Relaxed structures: Na

One point defect at a time was put into pure Na: Na vacancy; C interstitial. The perfect cell has 32 atoms. Its lattice was held, and the atoms relaxed.

Na (Im-3m), relaxed in r2SCAN (our DFT code):
{"group": "Im-3m", "cell": {"a": 4.225}, "sites": [["Na", "2a", 0, 0, 0]]}

Na (Im-3m), relaxed in r2SCAN+rVV10 (our DFT code):
{"group": "Im-3m", "cell": {"a": 4.211}, "sites": [["Na", "2a", 0, 0, 0]]}

Na (Im-3m), relaxed in LDA (CP2K):
{"group": "Im-3m", "cell": {"a": 4.112}, "sites": [["Na", "2a", 0, 0, 0]]}

A neutral Na vacancy in Na (Im-3m), 32-atom cell, relaxed in r2SCAN (our DFT code) (doubtful):
{"group": "Fm-3m", "cell": {"a": 16.9}, "sites": [["Na", "4b", 0, 0, 0.5], ["Na", "8c", 0.25, 0.25, 0.25], ["Na", "24d", 0, 0.25, 0.25], ["Na", "24e", 0, 0, 0.2584], ["Na", "32f", 0.1177, 0.1177, 0.1177], ["Na", "32f", 0.1266, 0.1266, 0.3734]]}

A neutral Na vacancy in Na (Im-3m), 32-atom cell, relaxed in PBEsol (our DFT code):
{"group": "Fm-3m", "cell": {"a": 16.689}, "sites": [["Na", "4b", 0, 0, 0.5], ["Na", "8c", 0.25, 0.25, 0.25], ["Na", "24d", 0, 0.25, 0.25], ["Na", "24e", 0, 0, 0.2579], ["Na", "32f", 0.1175, 0.1175, 0.1175], ["Na", "32f", 0.1265, 0.1265, 0.3735]]}

A neutral Na vacancy in Na (Im-3m), 32-atom cell, relaxed in r2SCAN+rVV10 (our DFT code):
{"group": "Fm-3m", "cell": {"a": 16.842}, "sites": [["Na", "4b", 0, 0, 0.5], ["Na", "8c", 0.25, 0.25, 0.25], ["Na", "24d", 0, 0.25, 0.25], ["Na", "24e", 0, 0, 0.2585], ["Na", "32f", 0.1176, 0.1176, 0.1176], ["Na", "32f", 0.1267, 0.1267, 0.3733]]}

A neutral Na vacancy in Na (Im-3m), 32-atom cell, relaxed in LDA (CP2K):
{"group": "Fm-3m", "cell": {"a": 16.449}, "sites": [["Na", "4b", 0, 0, 0.5], ["Na", "8c", 0.25, 0.25, 0.25], ["Na", "24d", 0, 0.25, 0.25], ["Na", "24e", 0, 0, 0.2591], ["Na", "32f", 0.1176, 0.1176, 0.1176], ["Na", "32f", 0.126, 0.126, 0.374]]}

A neutral C interstitial in Na (Im-3m), 32-atom cell, relaxed in r2SCAN (our DFT code):
{"group": "I4/mmm", "cell": {"a": 11.95, "c": 16.9}, "sites": [["C", "2a", 0, 0, 0], ["Na", "4e", 0, 0, 0.1431], ["Na", "4e", 0, 0, 0.3681], ["Na", "8g", 0, 0.5, 0.1111], ["Na", "8i", 0, 0.2085, 0], ["Na", "8j", 0, 0.2409, 0.5], ["Na", "16m", 0.2486, 0.2486, 0.1241], ["Na", "16n", 0, 0.2622, 0.2539]]}

A neutral C interstitial in Na (Im-3m), 32-atom cell, relaxed in PBEsol (our DFT code):
{"group": "I4/mmm", "cell": {"a": 11.801, "c": 16.689}, "sites": [["C", "2a", 0, 0, 0], ["Na", "4e", 0, 0, 0.1443], ["Na", "4e", 0, 0, 0.3681], ["Na", "8g", 0, 0.5, 0.1114], ["Na", "8i", 0, 0.2101, 0], ["Na", "8j", 0, 0.2412, 0.5], ["Na", "16m", 0.2489, 0.2489, 0.1242], ["Na", "16n", 0, 0.2624, 0.2538]]}

A neutral C interstitial in Na (Im-3m), 32-atom cell, relaxed in r2SCAN+rVV10 (our DFT code):
{"group": "I4/mmm", "cell": {"a": 11.909, "c": 16.842}, "sites": [["C", "2a", 0, 0, 0], ["Na", "4e", 0, 0, 0.1434], ["Na", "4e", 0, 0, 0.3682], ["Na", "8g", 0, 0.5, 0.1112], ["Na", "8i", 0, 0.2091, 0], ["Na", "8j", 0, 0.2411, 0.5], ["Na", "16m", 0.2483, 0.2483, 0.1241], ["Na", "16n", 0, 0.2622, 0.2539]]}

A neutral C interstitial in Na (Im-3m), 32-atom cell, relaxed in LDA (CP2K):
{"group": "I4/mmm", "cell": {"a": 11.631, "c": 16.449}, "sites": [["C", "2a", 0, 0, 0], ["Na", "4e", 0, 0, 0.1447], ["Na", "4e", 0, 0, 0.3684], ["Na", "8g", 0, 0.5, 0.1116], ["Na", "8i", 0, 0.2119, 0], ["Na", "8j", 0, 0.242, 0.5], ["Na", "16m", 0.2472, 0.2472, 0.124], ["Na", "16n", 0, 0.2616, 0.2542]]}
